Relaxed structures: In4GaAl2As7

One point defect at a time was put into In4GaAl2As7: Al vacancy (site 1 of 2); As vacancy (site 3 of 7); Al-on-As antisite (site 7 of 7). The perfect cell has 28 atoms. Its lattice was held, and the atoms relaxed.

In4GaAl2As7 (P1), relaxed in PBEsol:
28
Lattice="-6.9114 2.0875 0 0 8.3499 0 1.2566 -4.1749 -12.4643" pbc="T T T"
As -5.567 2.087 -12.272
As -5.567 6.262 -12.272
Ga 0.679 -2.088 -11.077
Ga 0.679 2.087 -11.077
As -1.783 -2.087 -10.855
As -1.783 2.088 -10.855
In -2.502 0.001 -9.448
In -2.502 4.176 -9.448
As -5.089 -0.001 -8.888
As -5.089 4.174 -8.888
Al -5.641 2.087 -7.643
Al -5.641 6.262 -7.643
As -1.135 0 -7.212
As -1.135 4.175 -7.212
In -1.867 2.088 -5.83
In -1.867 6.263 -5.83
As -4.458 2.088 -5.488
As -4.458 6.263 -5.488
In -5.052 4.176 -4.025
In -5.052 8.351 -4.025
As -0.695 2.086 -3.496
As -0.695 6.261 -3.496
In -1.294 -0.001 -2.056
In -1.294 4.174 -2.056
As -3.896 4.175 -1.656
As -3.896 8.35 -1.656
Al -4.425 2.088 -0.421
Al -4.425 6.263 -0.421

A neutral Al vacancy (site 1 of 2) in In4GaAl2As7 (P1), 28-atom cell, relaxed in PBEsol:
27
Lattice="-6.9114 2.0875 0 0 8.3499 0 1.2566 -4.1749 -12.4643" pbc="T T T"
As -5.599 6.269 -12.253
As -5.579 2.113 -12.196
Ga 0.65 -2.09 -10.991
Ga 0.681 2.126 -10.94
As -1.827 -2.107 -10.824
As -1.81 2.124 -10.777
In -2.581 -0.005 -9.397
In -2.51 4.195 -9.254
As -5.163 -0.055 -8.776
As -5.144 4.307 -8.679
Al -5.648 2.1 -7.643
As -0.691 4.192 -7.288
As -1.154 -0.012 -7.181
In -1.832 2.196 -5.905
In -1.926 6.137 -5.915
As -4.606 6.173 -5.911
As -4.429 2.08 -5.487
In -5.007 8.198 -4.174
In -5.028 4.255 -4.094
As -0.685 6.243 -3.571
As -0.679 2.108 -3.519
In -1.287 -0.015 -2.085
In -1.269 4.192 -2.031
As -3.894 4.193 -1.664
As -3.916 8.325 -1.715
Al -4.449 2.075 -0.434
Al -4.429 6.271 -0.385

A neutral As vacancy (site 3 of 7) in In4GaAl2As7 (P1), 28-atom cell, relaxed in PBEsol:
27
Lattice="-6.9114 2.0875 0 0 8.3499 0 1.2566 -4.1749 -12.4643" pbc="T T T"
As -5.553 2.114 -12.271
As -5.642 6.24 -12.196
Ga 0.338 -2.034 -11.437
Ga 0.536 2.024 -10.974
As -1.967 -1.877 -10.66
As -1.927 1.831 -10.657
In -2.379 4.144 -9.536
In -3.421 0.017 -8.972
As -4.97 4.168 -8.933
Al -5.52 2.08 -7.746
Al -5.389 6.269 -7.707
As -1.104 -0.033 -7.412
As -0.929 4.249 -7.301
In -1.692 2.082 -5.964
In -1.719 6.309 -5.865
As -4.345 2.084 -5.56
As -4.323 6.265 -5.486
In -4.988 4.156 -4.052
In -4.95 8.367 -4.023
As -0.65 2.088 -3.545
As -0.611 6.277 -3.487
In -1.29 0.019 -2.068
In -1.284 4.172 -2.094
As -3.89 4.157 -1.64
As -3.891 8.351 -1.586
Al -4.437 2.1 -0.332
Al -4.364 6.23 -0.34

A neutral Al-on-As antisite (site 7 of 7) in In4GaAl2As7 (P1), 28-atom cell, spin-polarized, relaxed in PBEsol:
28
Lattice="-6.9114 2.0875 0 0 8.3499 0 1.2566 -4.1749 -12.4643" pbc="T T T"
As -5.618 6.278 -12.29
As -5.612 2.043 -12.248
Ga 0.617 -2.11 -11.054
Ga 0.667 2.079 -11.109
As -1.828 -2.068 -10.805
As -1.787 2.055 -10.829
In -2.511 0.005 -9.362
In -2.521 4.157 -9.447
As -5.105 0.002 -8.89
As -5.104 4.165 -8.928
Al -5.653 2.096 -7.667
Al -5.63 6.243 -7.683
As -1.122 0.003 -7.152
As -1.116 4.179 -7.231
In -1.856 2.119 -5.822
In -1.815 6.238 -5.795
As -4.423 6.242 -5.553
As -4.45 2.102 -5.534
In -5.035 4.183 -4.063
In -4.922 8.333 -4.076
As -0.663 2.129 -3.507
As -0.604 6.305 -3.474
In -1.336 0.044 -2.096
In -1.264 4.212 -2.068
As -3.87 4.17 -1.697
Al -3.957 8.322 -1.621
Al -4.453 2.164 -0.373
Al -4.478 6.155 -0.358
